Monoclinic Hf4Ta2NbC7 from first principles

This crystal was modelled from Hf4Nb3C7 (C2/m; itself made from HfC by substitution) by replacing 66.7% of the Nb by Ta in an ordered pattern.

The geometry is from r2SCAN (VASP, 520 eV cutoff) under symmetry constraints. Values from PBEsol (VASP) and the machine-learned potential PET-MAD-S 1.6 follow a separate relaxation.

Computing times, on virtual CPUs of a shared Intel Xeon server
Method | k-points | One run
r2SCAN (VASP) | 10×10×3 | 2.9 min on 12 CPUs
PBEsol (VASP) | 10×10×3 | 2.7 min on 6 CPUs
SCAN (VASP) | 10×10×3 | 6.5 min on 8 CPUs
PET-MAD-S 1.6 | n/a | under 1 s on 1 CPU
One run is the wall time to compute the 14-atom cell from scratch, at fixed geometry with those k-points, plus any analysis of its bands, orbitals and charges, which differs between methods.

The formation energy's elemental references include diamond-cubic C. The density of states is a broadened average over interpolated bands, and can be 20% or more from the value at the Fermi level itself.

The crystal is monoclinic (C2/m). Its primitive cell in POSCAR format:
Hf4Ta2NbC7
1.0
5.3517 -1.6095 -0.0012
5.3517 1.6095 -0.0012
-0.9751 0 9.6134
C Ta Nb Hf
7 2 1 4
Direct
0.5677 0.5677 0.7862
0.1394 0.1394 0.0738
0.7098 0.7098 0.3547
0.2902 0.2902 0.6453
0.8606 0.8606 0.9262
0.4323 0.4323 0.2138
0 0 0.5
0.9292 0.9292 0.7153
0.0708 0.0708 0.2847
0.5 0.5 0
0.6432 0.6432 0.5726
0.2139 0.2139 0.8587
0.7861 0.7861 0.1413
0.3568 0.3568 0.4274

Property | r2SCAN | PBEsol | PET-MAD-S 1.6
Formation energy (eV/atom) | −1.021 | −0.911 | −0.979
Volume per atom (Å³) | 11.83 | 11.62 | 11.82
Bulk modulus (GPa) | n/a | n/a | 239
Density of states within 0.4 eV of E_F (states/eV per atom) | 0.24 | 0.26 | n/a

It has no band gap in r2SCAN, and the states at the Fermi level are mainly Ta d, Hf d, C p and Nb d.

At 0 K, PET-MAD-S 1.6 finds no imaginary vibration in a supercell of 56 atoms.